ZrPt2Se5Te (Cm)

The starting structure is that of PtSe2 (P-3m1), with 1/6 of the Se replaced by Te and 1/3 of the Pt replaced by Zr in one ordered arrangement.

Structure relaxed by HSE06+D3 in the program VASP. Also run on that structure: r2SCAN+rVV10 (VASP) and TASK (VASP). Relaxed separately: r2SCAN+D3(BJ) (our DFT code).

Computing times, on virtual CPUs of a shared AMD EPYC server
Method | k-points | One run
HSE06+D3 (VASP) | 3×3×3 | not given
r2SCAN+D3(BJ) (our DFT code) | 4×4×4 | 77 s on 1 CPU
r2SCAN+rVV10 (VASP) | 4×4×4 | not given
TASK (VASP) | 4×4×4 | not given
HSEsol (VASP) | 3×3×2 | not given
One run is the wall time to compute the 9-atom cell from scratch, at fixed geometry with those k-points, plus any analysis of its bands, orbitals and charges, which differs between methods. Semilocal runs correct the energies, forces and stresses of HSE06+D3 (VASP) for a coarse k-mesh, and a single run's time leaves them out.

Spin-orbit coupling is left out of the properties listed below, though the crystal holds Pt and Te. HSE06+D3 (VASP): In tests on layered crystals, this functional mostly had a layer's own lattice within 1%, but put the layers 2 to 3% too far apart. TASK is a meta-GGA for band gaps, whose exchange depends strongly on the kinetic energy density, with LDA correlation. The HSE06+D3 k-mesh is coarse, which can put its gap about 0.05 eV off.

The crystal is monoclinic, Cm (No. 8), with a = 6.339 Å, b = 11.036 Å, c = 6.554 Å, β = 107.6°. Its sites are Se 4b (0.406, 0.3172, 0.239), 4b (0.409, 0.1681, 0.775), 2a (0.958, 0, 0.740); Zr 2a (0.715, 0, 0.989); Te 2a (0.395, 0, 0.246); Pt 4b (0.151, 0.1675, 0.999). Zr has 5 Se at 2.56 to 2.74 and 1 Te at 3.01 Å.

Band gap (eV): HSE06+D3 gives 1.01, r2SCAN+D3(BJ) gives 0.57, r2SCAN+rVV10 gives 0.66, TASK gives 0.92
Formation energy (eV/atom): r2SCAN+D3(BJ) gives −0.705
Volume per atom (Å³): HSE06+D3 gives 24.27, r2SCAN+D3(BJ) gives 24.17
Harmonic-mean hole mass (m_e): r2SCAN+D3(BJ) gives 0.76, r2SCAN+rVV10 gives 0.77, TASK gives 0.86

In HSE06+D3 the gap is indirect; the valence edge is mainly Se p and Te p. rVV10 in our DFT code disagrees on the band gap, giving 0.16 eV. The machine-learned potential MACE-MPA-0+D3(BJ) has no result, as it relaxes the crystal to another structure.

At 0 K, rVV10 in our DFT code finds a vibration that is very soft or unstable.